Relaxed structures: Cd2ZnS2Te

A uniaxial stress strained Cd2ZnS2Te along [1-100]. Positive strain is tensile. Indices refer to the conventional cell of the ordered crystal (P3m1). The atoms and the rest of the lattice relaxed, so that the only stress is the imposed one.

Cd2ZnS2Te (P3m1), relaxed in r2SCAN (VASP):
{"group": "P3m1", "cell": {"a": 4.184, "c": 10.464}, "sites": [["Cd", "1a", 0, 0, 0.0205], ["Cd", "1c", "2/3", "1/3", 0.342], ["S", "1a", 0, 0, 0.2611], ["S", "1c", "2/3", "1/3", 0.5857], ["Te", "1b", "1/3", "2/3", 0.896], ["Zn", "1b", "1/3", "2/3", 0.6447]]}

Cd2ZnS2Te (P3m1), relaxed in LDA (GPAW):
{"group": "P3m1", "cell": {"a": 4.085, "c": 10.234}, "sites": [["Cd", "1a", 0, 0, 0.0212], ["Cd", "1c", "2/3", "1/3", 0.342], ["S", "1a", 0, 0, 0.2611], ["S", "1c", "2/3", "1/3", 0.586], ["Te", "1b", "1/3", "2/3", 0.8959], ["Zn", "1b", "1/3", "2/3", 0.6439]]}

Cd2ZnS2Te (P3m1), -1.5% uniaxial strain along [1-100], relaxed in r2SCAN (VASP):
{"group": "Cm", "cell": {"a": 7.138, "b": 4.214, "c": 10.498, "beta": 90.62}, "sites": [["Cd", "2a", 0.1654, 0.5, 0.3426], ["Cd", "2a", 0.4967, 0.5, 0.0211], ["S", "2a", 0.0009, 0, 0.2607], ["S", "2a", 0.1685, 0.5, 0.5855], ["Te", "2a", 0.3326, 0, 0.8954], ["Zn", "2a", 0.336, 0, 0.6447]]}

Cd2ZnS2Te (P3m1), -1.5% uniaxial strain along [1-100], relaxed in PBEsol (VASP):
{"group": "Cm", "cell": {"a": 7.073, "b": 4.177, "c": 10.42, "beta": 90.61}, "sites": [["Cd", "2a", 0.1658, 0.5, 0.3426], ["Cd", "2a", 0.4969, 0.5, 0.0217], ["S", "2a", 0.0014, 0, 0.2609], ["S", "2a", 0.1681, 0.5, 0.5856], ["Te", "2a", 0.3329, 0, 0.8952], ["Zn", "2a", 0.3349, 0, 0.644]]}

Cd2ZnS2Te (P3m1), -1.5% uniaxial strain along [1-100], relaxed in LDA (SIESTA):
{"group": "Cm", "cell": {"a": 6.941, "b": 4.102, "c": 10.294, "beta": 90.71}, "sites": [["Cd", "2a", 0.1667, 0.5, 0.3437], ["Cd", "2a", 0.4961, 0.5, 0.0238], ["S", "2a", 0.0023, 0, 0.2617], ["S", "2a", 0.1685, 0.5, 0.5859], ["Te", "2a", 0.3321, 0, 0.8939], ["Zn", "2a", 0.3343, 0, 0.641]]}

Cd2ZnS2Te (P3m1), -0.75% uniaxial strain along [1-100], relaxed in r2SCAN (VASP):
{"group": "Cm", "cell": {"a": 7.192, "b": 4.198, "c": 10.48, "beta": 90.27}, "sites": [["Cd", "2a", 0.1661, 0.5, 0.3423], ["Cd", "2a", 0.4989, 0.5, 0.0207], ["S", "2a", 0.0006, 0, 0.2609], ["S", "2a", 0.167, 0.5, 0.5856], ["Te", "2a", 0.3334, 0, 0.8957], ["Zn", "2a", 0.334, 0, 0.6448]]}

Cd2ZnS2Te (P3m1), -0.75% uniaxial strain along [1-100], relaxed in PBEsol (VASP):
{"group": "Cm", "cell": {"a": 7.127, "b": 4.163, "c": 10.404, "beta": 90.3}, "sites": [["Cd", "2a", 0.1662, 0.5, 0.3424], ["Cd", "2a", 0.4985, 0.5, 0.0215], ["S", "2a", 0.0007, 0, 0.2611], ["S", "2a", 0.1673, 0.5, 0.5857], ["Te", "2a", 0.3333, 0, 0.8955], ["Zn", "2a", 0.3341, 0, 0.6438]]}

Cd2ZnS2Te (P3m1), -0.75% uniaxial strain along [1-100], relaxed in LDA (SIESTA):
{"group": "Cm", "cell": {"a": 6.994, "b": 4.086, "c": 10.279, "beta": 90.35}, "sites": [["Cd", "2a", 0.1666, 0.5, 0.3434], ["Cd", "2a", 0.4984, 0.5, 0.0236], ["S", "2a", 0.0011, 0, 0.262], ["S", "2a", 0.1673, 0.5, 0.586], ["Te", "2a", 0.3332, 0, 0.8941], ["Zn", "2a", 0.3335, 0, 0.6409]]}

Cd2ZnS2Te (P3m1), +0.75% uniaxial strain along [1-100], relaxed in r2SCAN (VASP):
{"group": "Cm", "cell": {"a": 7.301, "b": 4.17, "c": 10.447, "beta": 90.27}, "sites": [["Cd", "2a", 0.3327, 0, 0.3416], ["Cd", "2a", 0.4983, 0.5, 0.0202], ["S", "2a", 0.0005, 0, 0.2614], ["S", "2a", 0.3341, 0, 0.5858], ["Te", "2a", 0.1662, 0.5, 0.8963], ["Zn", "2a", 0.1682, 0.5, 0.6447]]}

Cd2ZnS2Te (P3m1), +0.75% uniaxial strain along [1-100], relaxed in PBEsol (VASP):
{"group": "Cm", "cell": {"a": 7.235, "b": 4.129, "c": 10.376, "beta": 90.29}, "sites": [["Cd", "2a", 0.3328, 0, 0.3419], ["Cd", "2a", 0.4984, 0.5, 0.0211], ["S", "2a", 0.0006, 0, 0.2615], ["S", "2a", 0.334, 0, 0.5859], ["Te", "2a", 0.1665, 0.5, 0.896], ["Zn", "2a", 0.1676, 0.5, 0.6436]]}

Cd2ZnS2Te (P3m1), +0.75% uniaxial strain along [1-100], relaxed in LDA (SIESTA):
{"group": "Cm", "cell": {"a": 7.099, "b": 4.051, "c": 10.252, "beta": 90.32}, "sites": [["Cd", "2a", 0.3332, 0, 0.3429], ["Cd", "2a", 0.4981, 0.5, 0.0232], ["S", "2a", 0.0011, 0, 0.2624], ["S", "2a", 0.3341, 0, 0.5863], ["Te", "2a", 0.1663, 0.5, 0.8946], ["Zn", "2a", 0.1672, 0.5, 0.6406]]}

Cd2ZnS2Te (P3m1), +1.5% uniaxial strain along [1-100], relaxed in r2SCAN (VASP):
{"group": "Cm", "cell": {"a": 7.355, "b": 4.157, "c": 10.429, "beta": 90.53}, "sites": [["Cd", "2a", 0.3322, 0, 0.3413], ["Cd", "2a", 0.4971, 0.5, 0.02], ["S", "2a", 0.0009, 0, 0.2617], ["S", "2a", 0.3344, 0, 0.586], ["Te", "2a", 0.1662, 0.5, 0.8966], ["Zn", "2a", 0.1692, 0.5, 0.6444]]}

Cd2ZnS2Te (P3m1), +1.5% uniaxial strain along [1-100], relaxed in PBEsol (VASP):
{"group": "Cm", "cell": {"a": 7.289, "b": 4.116, "c": 10.359, "beta": 90.55}, "sites": [["Cd", "2a", 0.3324, 0, 0.3415], ["Cd", "2a", 0.4972, 0.5, 0.0208], ["S", "2a", 0.0012, 0, 0.2617], ["S", "2a", 0.3344, 0, 0.5861], ["Te", "2a", 0.1664, 0.5, 0.8963], ["Zn", "2a", 0.1684, 0.5, 0.6435]]}

Cd2ZnS2Te (P3m1), +1.5% uniaxial strain along [1-100], relaxed in LDA (GPAW):
{"group": "Cm", "cell": {"a": 7.181, "b": 4.056, "c": 10.202, "beta": 90.54}, "sites": [["Cd", "2a", 0.3325, 0, 0.3414], ["Cd", "2a", 0.4972, 0.5, 0.0207], ["S", "2a", 0.0014, 0, 0.2616], ["S", "2a", 0.3344, 0, 0.5862], ["Te", "2a", 0.1665, 0.5, 0.8965], ["Zn", "2a", 0.1681, 0.5, 0.6436]]}

Cd2ZnS2Te (P3m1), +1.5% uniaxial strain along [1-100], other dimensions held, relaxed in r2SCAN (VASP):
{"group": "Cm", "cell": {"a": 7.355, "b": 4.184, "c": 10.464, "beta": 90.0}, "sites": [["Cd", "2a", 0.3314, 0, 0.6588], ["Cd", "2a", 0.4967, 0.5, 0.9802], ["S", "2a", 0.0002, 0, 0.7386], ["S", "2a", 0.3353, 0, 0.4143], ["Te", "2a", 0.166, 0.5, 0.1031], ["Zn", "2a", 0.1703, 0.5, 0.3551]]}

Cd2ZnS2Te (P3m1), +1.5% uniaxial strain along [1-100], other dimensions held, relaxed in PBEsol (VASP):
{"group": "Cm", "cell": {"a": 7.288, "b": 4.146, "c": 10.39, "beta": 90.0}, "sites": [["Cd", "2a", 0.3323, 0, 0.6586], ["Cd", "2a", 0.498, 0.5, 0.9793], ["S", "2a", 0.001, 0, 0.7384], ["S", "2a", 0.3339, 0, 0.4141], ["Te", "2a", 0.1673, 0.5, 0.1033], ["Zn", "2a", 0.1675, 0.5, 0.3562]]}

Cd2ZnS2Te (P3m1), +1.5% uniaxial strain along [1-100], other dimensions held, relaxed in LDA (SIESTA):
{"group": "Cm", "cell": {"a": 7.152, "b": 4.068, "c": 10.267, "beta": 90.0}, "sites": [["Cd", "2a", 0.3326, 0, 0.6576], ["Cd", "2a", 0.4979, 0.5, 0.9772], ["S", "2a", 0.0014, 0, 0.7374], ["S", "2a", 0.3341, 0, 0.4138], ["Te", "2a", 0.1673, 0.5, 0.1047], ["Zn", "2a", 0.1667, 0.5, 0.3592]]}
